Relaxed structures: Ba4Sr2Ca3

Films of Ba4Sr2Ca3 with (010) faces were cut to different thicknesses. Each has the bulk's composition, and bare surfaces. Indices refer to the conventional cell of the ordered crystal (C2/m). The in-plane lattice was held at the bulk's, and all atoms relaxed.

Ba4Sr2Ca3 (C2/m), relaxed in PBEsol:
{"group": "C2/m", "cell": {"a": 19.739, "b": 4.67, "c": 10.366, "beta": 108.04}, "sites": [["Ba", "4i", 0.0518, 0.5, 0.3316], ["Ba", "4i", 0.2248, 0, 0.3267], ["Ca", "2a", 0, 0, 0], ["Ca", "4i", 0.1101, 0, 0.6622], ["Sr", "4i", 0.1609, 0.5, 0.9835]]}

Ba4Sr2Ca3 (C2/m), relaxed in r2SCAN+rVV10:
{"group": "C2/m", "cell": {"a": 19.98, "b": 4.894, "c": 10.494, "beta": 108.15}, "sites": [["Ba", "4i", 0.0489, 0.5, 0.3336], ["Ba", "4i", 0.2216, 0, 0.3272], ["Ca", "2a", 0, 0, 0], ["Ca", "4i", 0.1151, 0, 0.6682], ["Sr", "4i", 0.1616, 0.5, 0.9867]]}

The (010) surface of Ba4Sr2Ca3 (C2/m), 4.7 Å film, relaxed in r2SCAN:
18
Lattice="19.615 0.001 0 -2.3231 10.3023 0 0 0 15.3357" pbc="T T F"
Ba 17.935 2.799 5.918
Ba -0.643 7.504 5.918
Ba 13.1 3.906 6.181
Ba 4.192 6.397 6.181
Sr 3.026 1.685 6.257
Sr 14.266 8.618 6.257
Ca 7.58 0.628 6.801
Ca 8.646 5.152 6.795
Ca 9.712 9.675 6.801
Ca 0 0 8.54
Ca 1.066 4.523 8.535
Ca 16.226 5.78 8.535
Sr 5.62 3.466 9.079
Sr 11.672 6.837 9.079
Ba 15.161 1.246 9.155
Ba 2.131 9.057 9.155
Ba 10.326 2.354 9.418
Ba 6.966 7.95 9.418

The (010) surface of Ba4Sr2Ca3 (C2/m), 4.7 Å film, relaxed in PBEsol:
18
Lattice="19.2289 -0.0065 0 -2.2813 10.1121 0 0 0 15.3357" pbc="T T F"
Ba 17.558 2.769 6.038
Ba -0.611 7.336 6.038
Ba 12.878 3.849 6.239
Ba 4.069 6.257 6.239
Sr 2.922 1.669 6.306
Sr 14.026 8.437 6.306
Ca 7.428 0.583 6.762
Ca 8.474 5.053 6.759
Ca 9.52 9.523 6.762
Ca 0 0 8.576
Ca 1.046 4.47 8.574
Ca 15.902 5.636 8.574
Sr 5.552 3.384 9.03
Sr 11.396 6.721 9.03
Ba 14.825 1.198 9.097
Ba 2.123 8.908 9.097
Ba 10.144 2.277 9.298
Ba 6.803 7.828 9.298

The (010) surface of Ba4Sr2Ca3 (C2/m), 7.0 Å film, relaxed in r2SCAN:
27
Lattice="19.615 0.001 0 -2.3231 10.3023 0 0 0 17.6714" pbc="T T F"
Ba 13.21 4.025 5.949
Ba 4.082 6.278 5.949
Ca 7.421 0.711 6.413
Sr 2.921 1.632 6.431
Ba 18.053 2.876 6.357
Ca 8.646 5.152 6.443
Ba -0.761 7.427 6.357
Sr 14.371 8.671 6.431
Ca 9.871 9.592 6.413
Ca 0 0 8.836
Ba 14.872 1.233 8.836
Ba 10.37 2.259 8.836
Sr 5.816 3.513 8.836
Ca 1.427 4.631 8.836
Ca 15.865 5.673 8.836
Sr 11.475 6.791 8.836
Ba 6.922 8.044 8.836
Ba 2.42 9.071 8.836
Sr 2.921 1.632 11.241
Ca 8.646 5.152 11.229
Sr 14.371 8.671 11.241
Ca 7.421 0.711 11.258
Ba 18.053 2.876 11.314
Ba -0.761 7.427 11.314
Ca 9.871 9.592 11.258
Ba 13.21 4.025 11.723
Ba 4.082 6.278 11.723

The (010) surface of Ba4Sr2Ca3 (C2/m), 7.0 Å film, relaxed in PBEsol:
27
Lattice="19.2289 -0.0065 0 -2.2813 10.1121 0 0 0 17.6714" pbc="T T F"
Ba 12.971 3.925 6.126
Ba 3.977 6.18 6.126
Sr 2.846 1.593 6.529
Ba 17.656 2.843 6.515
Ba -0.708 7.263 6.515
Sr 14.102 8.513 6.529
Ca 7.363 0.623 6.625
Ca 8.474 5.053 6.618
Ca 9.584 9.482 6.625
Ca 0 0 8.836
Ba 14.593 1.195 8.836
Ba 10.196 2.268 8.836
Sr 5.67 3.411 8.836
Ca 1.378 4.534 8.836
Ca 15.569 5.572 8.836
Sr 11.277 6.694 8.836
Ba 6.752 7.838 8.836
Ba 2.355 8.911 8.836
Ca 7.363 0.623 11.047
Ca 9.584 9.482 11.047
Sr 2.846 1.593 11.143
Ca 8.474 5.053 11.054
Sr 14.102 8.513 11.143
Ba 17.656 2.843 11.156
Ba -0.708 7.263 11.156
Ba 12.971 3.925 11.545
Ba 3.977 6.18 11.545

The (010) surface of Ba4Sr2Ca3 (C2/m), 9.3 Å film, relaxed in r2SCAN:
36
Lattice="19.615 0.001 0 -2.3231 10.3023 0 0 0 20.0071" pbc="T T F"
Ba 17.946 2.828 6.145
Ba 13.054 3.927 6.116
Ba 4.238 6.376 6.116
Ba -0.654 7.475 6.145
Sr 2.972 1.733 6.343
Sr 14.32 8.57 6.343
Ca 7.55 0.654 6.493
Ca 9.742 9.649 6.493
Ca 8.646 5.152 6.638
Ca 1.299 4.621 8.633
Ca 15.993 5.682 8.633
Ca 0 0 8.693
Ba 14.945 1.121 8.825
Ba 2.347 9.182 8.825
Sr 5.873 3.411 8.942
Sr 11.419 6.892 8.942
Ba 10.281 2.22 9.059
Ba 7.011 8.084 9.059
Ba 17.98 2.933 10.948
Ba -0.688 7.37 10.948
Sr 2.773 1.74 11.066
Sr 14.519 8.563 11.066
Ba 13.316 4.032 11.182
Ba 3.976 6.272 11.182
Ca 8.646 5.152 11.314
Ca 7.347 0.531 11.375
Ca 9.945 9.773 11.375
Ca 0 0 13.37
Ca 1.096 4.498 13.514
Ca 16.196 5.806 13.514
Sr 5.674 3.419 13.664
Sr 11.617 6.885 13.664
Ba 15.207 1.226 13.891
Ba 10.315 2.324 13.862
Ba 6.977 7.979 13.862
Ba 2.085 9.078 13.891

The (010) surface of Ba4Sr2Ca3 (C2/m), 9.3 Å film, relaxed in PBEsol:
36
Lattice="19.2289 -0.0065 0 -2.2813 10.1121 0 0 0 20.0071" pbc="T T F"
Ba 12.861 3.865 6.306
Ba 4.087 6.241 6.306
Ba 17.571 2.78 6.358
Ba -0.624 7.325 6.358
Sr 2.873 1.692 6.521
Sr 14.074 8.414 6.521
Ca 7.43 0.588 6.705
Ca 9.518 9.517 6.705
Ca 8.474 5.053 6.796
Ca 0 0 8.813
Ca 1.221 4.529 8.776
Ca 15.726 5.577 8.776
Ba 14.65 1.1 8.9
Ba 2.298 9.006 8.9
Sr 5.737 3.343 8.986
Sr 11.21 6.762 8.986
Ba 10.119 2.211 9.094
Ba 6.829 7.895 9.094
Ba 17.584 2.835 10.913
Ba -0.636 7.27 10.913
Sr 2.736 1.71 11.021
Sr 14.211 8.396 11.021
Ba 13.053 3.947 11.107
Ba 3.894 6.159 11.107
Ca 7.252 0.524 11.232
Ca 8.474 5.053 11.194
Ca 9.695 9.581 11.232
Ca 0 0 13.211
Ca 1.044 4.464 13.302
Ca 15.904 5.641 13.302
Sr 5.601 3.361 13.486
Sr 11.347 6.745 13.486
Ba 10.131 2.266 13.649
Ba 6.816 7.839 13.649
Ba 14.842 1.182 13.701
Ba 2.106 8.924 13.701

The (010) surface of Ba4Sr2Ca3 (C2/m), 9.3 Å film, relaxed in r2SCAN+rVV10:
36
Lattice="19.4982 -0.0076 0 -2.3138 10.2364 0 0 0 20.0071" pbc="T T F"
Ba 12.983 3.89 6.126
Ba 4.201 6.338 6.126
Ba 17.835 2.806 6.165
Ba -0.65 7.423 6.165
Sr 2.954 1.715 6.35
Sr 14.23 8.513 6.35
Ca 7.494 0.651 6.494
Ca 9.691 9.578 6.494
Ca 8.592 5.114 6.63
Ca 0 0 8.708
Ca 1.29 4.586 8.653
Ca 15.895 5.643 8.653
Ba 14.862 1.115 8.836
Ba 2.322 9.114 8.836
Sr 5.83 3.394 8.942
Sr 11.355 6.835 8.942
Ba 10.221 2.201 9.054
Ba 6.963 8.028 9.054
Ba 17.869 2.906 10.953
Ba -0.685 7.323 10.953
Sr 2.762 1.72 11.065
Sr 14.422 8.509 11.065
Ba 13.228 3.992 11.171
Ba 3.956 6.237 11.171
Ca 8.592 5.114 11.299
Ca 7.303 0.528 11.354
Ca 9.882 9.701 11.354
Ca 0 0 13.377
Ca 1.098 4.464 13.513
Ca 16.086 5.765 13.513
Sr 5.638 3.399 13.658
Sr 11.546 6.83 13.658
Ba 10.256 2.301 13.842
Ba 6.929 7.928 13.842
Ba 15.107 1.216 13.882
Ba 2.077 9.012 13.882
